Relaxed structures: LiBaF3

In LiBaF3, every F atom was replaced by H or Cl. Each began in the structure of LiBaF3, and the atoms and the lattice relaxed within its symmetry.

LiBaF3 (Pm-3m), relaxed in PBE+D3 (Quantum ESPRESSO):
{"group": "Pm-3m", "cell": {"a": 4.017}, "sites": [["Ba", "1a", 0, 0, 0], ["F", "3c", 0, 0.5, 0.5], ["Li", "1b", 0.5, 0.5, 0.5]]}

LiBaF3 (Pm-3m), relaxed in PBE+D4 (CP2K):
{"group": "Pm-3m", "cell": {"a": 4.023}, "sites": [["Ba", "1a", 0, 0, 0], ["F", "3c", 0, 0.5, 0.5], ["Li", "1b", 0.5, 0.5, 0.5]]}

LiBaH3 (Pm-3m), relaxed in PBEsol (VASP):
{"group": "Pm-3m", "cell": {"a": 3.934}, "sites": [["Ba", "1a", 0, 0, 0], ["H", "3c", 0, 0.5, 0.5], ["Li", "1b", 0.5, 0.5, 0.5]]}

LiBaH3 (Pm-3m), relaxed in PBE+D3 (Quantum ESPRESSO):
{"group": "Pm-3m", "cell": {"a": 3.967}, "sites": [["Ba", "1a", 0, 0, 0], ["H", "3c", 0, 0.5, 0.5], ["Li", "1b", 0.5, 0.5, 0.5]]}

LiBaH3 (Pm-3m), relaxed in r2SCAN (GPAW):
{"group": "Pm-3m", "cell": {"a": 4.018}, "sites": [["Ba", "1a", 0, 0, 0], ["H", "3c", 0, 0.5, 0.5], ["Li", "1b", 0.5, 0.5, 0.5]]}

LiBaH3 (Pm-3m), relaxed in PBE+D4 (CP2K):
{"group": "Pm-3m", "cell": {"a": 3.96}, "sites": [["Ba", "1a", 0, 0, 0], ["H", "3c", 0, 0.5, 0.5], ["Li", "1b", 0.5, 0.5, 0.5]]}

LiBaCl3 (Pm-3m), unstable to distortion according to a learned potential, relaxed in PBEsol (VASP):
{"group": "Pm-3m", "cell": {"a": 4.79}, "sites": [["Ba", "1a", 0, 0, 0], ["Cl", "3c", 0, 0.5, 0.5], ["Li", "1b", 0.5, 0.5, 0.5]]}

LiBaCl3 (Pm-3m), unstable to distortion according to a learned potential, relaxed in PBE+D3 (Quantum ESPRESSO):
{"group": "Pm-3m", "cell": {"a": 4.873}, "sites": [["Ba", "1a", 0, 0, 0], ["Cl", "3c", 0, 0.5, 0.5], ["Li", "1b", 0.5, 0.5, 0.5]]}

LiBaCl3 (Pm-3m), unstable to distortion according to a learned potential, relaxed in r2SCAN (GPAW):
{"group": "Pm-3m", "cell": {"a": 4.877}, "sites": [["Ba", "1a", 0, 0, 0], ["Cl", "3c", 0, 0.5, 0.5], ["Li", "1b", 0.5, 0.5, 0.5]]}

LiBaCl3 (Pm-3m), unstable to distortion according to a learned potential, relaxed in PBE+D4 (CP2K):
{"group": "Pm-3m", "cell": {"a": 4.853}, "sites": [["Ba", "1a", 0, 0, 0], ["Cl", "3c", 0, 0.5, 0.5], ["Li", "1b", 0.5, 0.5, 0.5]]}
